Relaxed structures: MnPS3

Biaxial strain was applied to MnPS3 in the (001) plane. Positive strain is tensile. Indices refer to the conventional cell of the ordered crystal (C2/m). The atoms and the rest of the lattice relaxed, so that the only stress is the imposed one.

MnPS3 (C2/m), -1% biaxial strain in the (001) plane, spin-polarized, relaxed in rev-vdW-DF2 (VASP):
{"group": "C2/m", "cell": {"a": 5.934, "b": 10.292, "c": 6.714, "beta": 106.96}, "sites": [["Mn", "4g", 0, 0.3321, 0], ["P", "4i", 0.0571, 0, 0.1724], ["S", "4i", 0.2499, 0.5, 0.251], ["S", "8j", 0.2497, 0.166, 0.2531]]}

MnPS3 (C2/m), +2% biaxial strain in the (001) plane, spin-polarized, relaxed in rev-vdW-DF2 (VASP):
{"group": "C2/m", "cell": {"a": 6.113, "b": 10.604, "c": 6.655, "beta": 107.59}, "sites": [["Mn", "4g", 0, 0.332, 0], ["P", "4i", 0.0573, 0, 0.1735], ["S", "4i", 0.2451, 0, 0.7517], ["S", "8j", 0.2455, 0.163, 0.251]]}

MnPS3 (C2/m), +2% biaxial strain in the (001) plane, other dimensions held, spin-polarized, relaxed in rev-vdW-DF2 (VASP):
{"group": "C2/m", "cell": {"a": 6.113, "b": 10.604, "c": 6.707, "beta": 107.5}, "sites": [["Mn", "4g", 0, 0.3322, 0], ["P", "4i", 0.057, 0, 0.1722], ["S", "4i", 0.2452, 0, 0.7531], ["S", "8j", 0.2451, 0.1629, 0.2493]]}
